Ni2AuIn (F-43m)

This crystal was built from Ni2CuSn (F-43m; itself made from Ni3Sn by substitution) by replacing Cu by Au, then replacing Sn by In.

How was it computed?
r2SCAN: meta-GGA DFT (VASP), gave the structure
MACE-MPA-0: machine-learned potential, relaxed for itself
LDA: plane-wave DFT (VASP), relaxed for itself

Computing times, on virtual CPUs of a shared Intel Xeon server
Method | k-points | One run
r2SCAN (VASP) | 11×11×11 | 3.2 min on 1 CPU
LDA (VASP) | 11×11×11 | 30 s on 1 CPU
MS2 (VASP) | 11×11×11 | 3.9 min on 1 CPU
MACE-MPA-0 | n/a | under 1 s on 1 CPU
One run is the wall time to compute the 4-atom cell from scratch, at fixed geometry with those k-points, plus any analysis of its bands, orbitals and charges, which differs between methods.

A machine-learned potential finds that this structure, once disturbed, distorts and gains at least 81 meV per atom. The properties listed below are for a state with no moment on Ni. The Fermi velocity is from interpolated bands, which at times puts it 10 to 20% too low. The density of states is a broadened average over interpolated bands, and can be 20% or more from the value at the Fermi level itself.

Where are the atoms?
The crystal is cubic (F-43m). Its primitive cell in extended XYZ format, in Å:
4
Lattice="0 3.087 3.087 3.087 0 3.087 3.087 3.087 0" pbc="T T T"
Ni 3.087 3.087 3.087
Ni 4.63 4.63 4.63
Au 1.543 1.543 1.543
In 0 0 0

What is known of its stability?
At 0 K, MACE-MPA-0 finds it unstable against strain. In r2SCAN it is unstable against its elements.

What does the calculation predict?
Method | Formation energy (eV/atom) | Volume per atom (Å³) | Density of states at E_F (states/eV per atom) | Mean Fermi velocity (10⁵ m/s)
r2SCAN | 0.033 | 14.71 | 0.62 | 5.6
MACE-MPA-0 | 0.027 | 15.11 | n/a | n/a
LDA | −0.004 | 14.06 | 0.59 | 5.8

It has no band gap in r2SCAN, and the states at the Fermi level are mainly Ni d.